Relaxed structures: CuAl7

One point defect at a time was put into CuAl7: Al vacancy (next to 10 Al and 2 Cu); Cu-on-Al antisite (next to 12 Al); Al vacancy (next to 8 Al and 4 Cu). The perfect cell has 32 atoms. Its lattice was held, and the atoms relaxed.

A neutral Al vacancy (next to 10 Al and 2 Cu) in CuAl7 (P1), 32-atom cell, relaxed in r2SCAN:
31
Lattice="-5.6209 0 -4.7812 -5.6208 0 4.7811 -1.4052 9.1115 -2.3906" pbc="T T T"
Al -7.015 6.968 -6.006
Al -5.613 4.556 -5.198
Al -4.216 9.101 -4.265
Al -5.634 2.129 -3.576
Al -5.634 6.832 -3.584
Al -8.46 6.907 -3.59
Al -9.834 4.531 -2.822
Al -7.036 4.525 -2.825
Al -4.21 4.523 -2.804
Al -8.432 0.133 -2.13
Cu -11.213 9.108 -2
Cu -8.456 9.101 -2.004
Cu -5.679 9.082 -2.031
Cu -2.764 9.086 -2.031
Al -5.628 0.011 -1.917
Al -9.808 2.262 -1.193
Al -7.048 2.269 -1.197
Al -9.841 6.965 -1.211
Al -7.035 6.959 -1.222
Al -4.22 6.991 -1.244
Al -4.174 2.244 -1.072
Al -1.446 2.244 -1.076
Al -8.433 4.569 -0.418
Al -5.624 4.573 -0.413
Al -2.81 4.583 -0.417
Al -8.427 2.126 1.205
Al -5.606 2.125 1.209
Al -8.42 6.844 1.198
Al -5.599 6.889 1.189
Al -7.022 4.532 1.977
Al -5.61 0.006 2.871

A neutral Al vacancy (next to 10 Al and 2 Cu) in CuAl7 (P1), 32-atom cell, relaxed in PBEsol:
31
Lattice="-5.646 0.0001 -4.7964 -5.6456 -0.0001 4.7959 -1.4116 9.1354 -2.3983" pbc="T T T"
Al -7.044 7.013 -6.034
Al -5.635 4.571 -5.221
Al -4.236 9.12 -4.266
Al -5.666 2.109 -3.579
Al -5.662 6.843 -3.601
Al -8.505 6.935 -3.609
Al -9.874 4.529 -2.839
Al -7.072 4.524 -2.842
Al -4.229 4.521 -2.814
Al -8.468 0.166 -2.188
Cu -8.498 9.128 -2.017
Cu -5.698 9.105 -2.043
Cu -2.783 9.109 -2.044
Al -5.652 0.011 -1.897
Al -4.24 7.02 -1.259
Al -9.849 2.266 -1.188
Al -7.08 2.272 -1.191
Al -9.885 7.003 -1.223
Al -7.068 7.002 -1.235
Al -1.46 2.245 -1.054
Al -4.185 2.247 -1.047
Al -8.47 4.586 -0.424
Al -5.653 4.589 -0.419
Al -2.821 4.601 -0.422
Cu -9.848 0.001 0.387
Al -8.464 2.11 1.218
Al -5.626 2.103 1.224
Al -8.457 6.856 1.198
Al -5.615 6.915 1.185
Al -7.05 4.537 1.982
Al -5.635 0.004 2.907

A neutral Cu-on-Al antisite (next to 12 Al) in CuAl7 (P1), 32-atom cell, relaxed in r2SCAN:
32
Lattice="-5.6209 0 -4.7812 -5.6208 0 4.7811 -1.4052 9.1115 -2.3906" pbc="T T T"
Al -7.043 6.972 -5.989
Al -5.611 4.577 -5.239
Al -7.03 9.104 -4.298
Al -4.214 9.104 -4.31
Al -5.622 2.138 -3.625
Al -8.452 6.807 -3.56
Al -5.631 6.835 -3.584
Al -7.045 4.533 -2.81
Al -4.211 4.541 -2.816
Cu -9.836 4.573 -2.788
Cu -11.243 9.099 -2.004
Cu -8.432 9.103 -2.002
Al -8.435 0.001 -1.903
Al -9.832 2.319 -1.221
Al -7.012 2.26 -1.186
Al -4.215 2.254 -1.203
Al -1.421 2.261 -1.186
Al -9.838 6.949 -1.214
Al -7.011 6.988 -1.205
Al -4.218 6.975 -1.222
Al -8.44 4.583 -0.458
Al -5.6 4.561 -0.392
Al -2.83 4.56 -0.391
Cu -4.211 0.012 0.387
Cu -1.415 0.003 0.395
Al -8.429 2.14 1.156
Al -5.608 2.167 1.182
Al -2.823 2.168 1.181
Al -8.422 6.84 1.196
Al -5.603 6.809 1.219
Al -7.005 4.533 1.969
Al -5.614 0.013 2.891

A neutral Cu-on-Al antisite (next to 12 Al) in CuAl7 (P1), 32-atom cell, relaxed in PBEsol:
32
Lattice="-5.646 0.0001 -4.7964 -5.6456 -0.0001 4.7959 -1.4116 9.1354 -2.3983" pbc="T T T"
Al -7.076 7.01 -6.008
Al -5.637 4.596 -5.263
Al -7.063 9.127 -4.293
Al -4.232 9.127 -4.307
Al -5.644 2.119 -3.649
Al -8.491 6.821 -3.568
Al -5.657 6.85 -3.594
Al -7.08 4.539 -2.822
Al -4.23 4.55 -2.829
Cu -9.878 4.608 -2.791
Cu -11.293 9.116 -2.009
Cu -8.471 9.125 -2.012
Al -8.476 0.002 -1.888
Al -9.876 2.343 -1.242
Al -7.044 2.267 -1.197
Al -4.234 2.26 -1.213
Al -1.428 2.269 -1.197
Al -9.881 6.988 -1.218
Al -7.04 7.032 -1.209
Al -4.236 7.013 -1.225
Al -8.478 4.603 -0.467
Al -5.62 4.571 -0.388
Al -2.847 4.57 -0.387
Cu -4.226 0.01 0.383
Cu -1.423 0.003 0.393
Al -8.47 2.121 1.147
Al -5.635 2.146 1.176
Al -2.835 2.151 1.177
Al -5.625 6.821 1.226
Al -8.457 6.856 1.201
Al -7.033 4.538 1.973
Al -5.637 0.014 2.925

A neutral Al vacancy (next to 8 Al and 4 Cu) in CuAl7 (P1), 32-atom cell, relaxed in r2SCAN:
31
Lattice="-5.6209 0 -4.7812 -5.6208 0 4.7811 -1.4052 9.1115 -2.3906" pbc="T T T"
Al -7.034 6.973 -5.993
Al -5.608 4.546 -5.201
Al -5.628 2.136 -3.603
Al -8.467 6.914 -3.576
Al -5.624 6.854 -3.573
Al -9.829 4.527 -2.811
Al -7.036 4.539 -2.812
Al -4.211 4.578 -2.79
Cu -5.668 9.108 -2.112
Al -5.695 0 -1.935
Al -2.815 -0.001 -1.935
Al -9.8 2.192 -1.182
Al -7.06 2.197 -1.184
Al -4.216 2.258 -1.181
Al -1.411 2.258 -1.179
Al -9.838 6.977 -1.214
Al -7.021 6.969 -1.212
Al -4.216 7.176 -1.168
Al -8.428 4.562 -0.414
Al -5.624 4.569 -0.419
Al -2.809 4.559 -0.404
Cu -1.364 0 0.277
Cu -9.856 -0.001 0.416
Cu -7.007 0 0.42
Al -2.812 1.931 1.225
Al -8.434 2.135 1.177
Al -5.618 2.14 1.179
Al -8.432 6.862 1.212
Al -5.582 6.921 1.209
Al -7.014 4.567 1.972
Al -5.55 0.001 2.841

A neutral Al vacancy (next to 8 Al and 4 Cu) in CuAl7 (P1), 32-atom cell, relaxed in PBEsol:
31
Lattice="-5.646 0.0001 -4.7964 -5.6456 -0.0001 4.7959 -1.4116 9.1354 -2.3983" pbc="T T T"
Al -7.054 6.99 -6.013
Al -5.63 4.554 -5.215
Al -5.639 2.146 -3.614
Al -8.513 6.941 -3.589
Al -5.65 6.875 -3.573
Al -9.871 4.534 -2.822
Al -7.069 4.544 -2.824
Al -4.226 4.599 -2.794
Cu -2.679 9.132 -2.151
Cu -5.797 9.129 -2.15
Al -5.758 0.002 -1.972
Al -2.827 0 -1.91
Al -9.834 2.191 -1.189
Al -7.096 2.204 -1.19
Al -4.233 2.259 -1.168
Al -1.42 2.26 -1.165
Al -9.883 7.012 -1.215
Al -7.065 6.983 -1.219
Al -4.236 7.346 -1.153
Al -8.47 4.568 -0.413
Al -5.648 4.59 -0.422
Al -2.821 4.579 -0.407
Cu -9.87 0.002 0.408
Cu -7.068 0.001 0.413
Al -8.471 2.126 1.187
Al -5.654 2.15 1.184
Al -8.47 6.887 1.226
Al -5.597 6.94 1.209
Al -2.824 1.772 1.252
Al -7.048 4.582 1.982
Al -5.537 0 2.82
